Tetragonal Mg4AlNbO8 from first principles

The starting structure is that of Zn2SiO4 (I-42d), with Zn replaced by Mg and Si replaced by equal parts of Al and Nb in one ordered arrangement.

We optimised the atoms and lattice with plane-wave PBE in VASP, keeping the symmetry. We then ran the hybrid HSE06@PBE (GPAW) on the result. For comparison we relaxed it with the machine-learned potential MACE-MPA-0+D3(BJ).

The crystal is tetragonal (I-4). Its primitive cell in extended XYZ format, in Å:
14
Lattice="3.4713 -3.6051 3.6051 3.4713 3.6051 -3.6051 -3.4713 3.6051 3.6051" pbc="T T T"
O -1.035 3.742 2.064
O 1.035 2.064 3.469
O 2.706 3.46 -1.506
O 0.765 2.099 0.145
O 0.765 5.111 -0.145
O 4.507 1.541 0.137
O 2.436 -0.137 1.541
O 2.706 3.75 1.506
Mg 2.698 -1.845 2.606
Mg -0.774 5.45 0.999
Mg 0.774 0.999 1.76
Mg 4.245 2.606 1.845
Al 1.736 3.605 0
Nb 3.471 0 0

Property | PBE | HSE06@PBE | MACE-MPA-0+D3(BJ)
Band gap (eV) | 3.55 | 5.16 | n/a
Formation energy (eV/atom) | −2.715 | n/a | −2.828
Volume per atom (Å³) | 12.89 | n/a | 12.77
Mean static permittivity | 8.2 | n/a | n/a
Bulk modulus (GPa) | 97 | n/a | 86

In PBE the gap is direct; the valence edge is mainly O p; the conduction edge is mainly O s and Mg s.

At 0 K, PBE finds no imaginary vibration at the zone centre.

Computing times, on virtual CPUs of a shared server
Method | k-points | One run
PBE (VASP) | 5×5×5 | not given
r2SCAN (VASP) | 5×5×5 | not given
HSE06@PBE (GPAW) | 3×3×3 | 3.5 min on 4 CPUs
MACE-MPA-0+D3(BJ) | n/a | under 1 s on 1 CPU
One run is the wall time to compute the 14-atom cell from scratch, at fixed geometry with those k-points, plus any analysis of its bands, orbitals and charges, which differs between methods.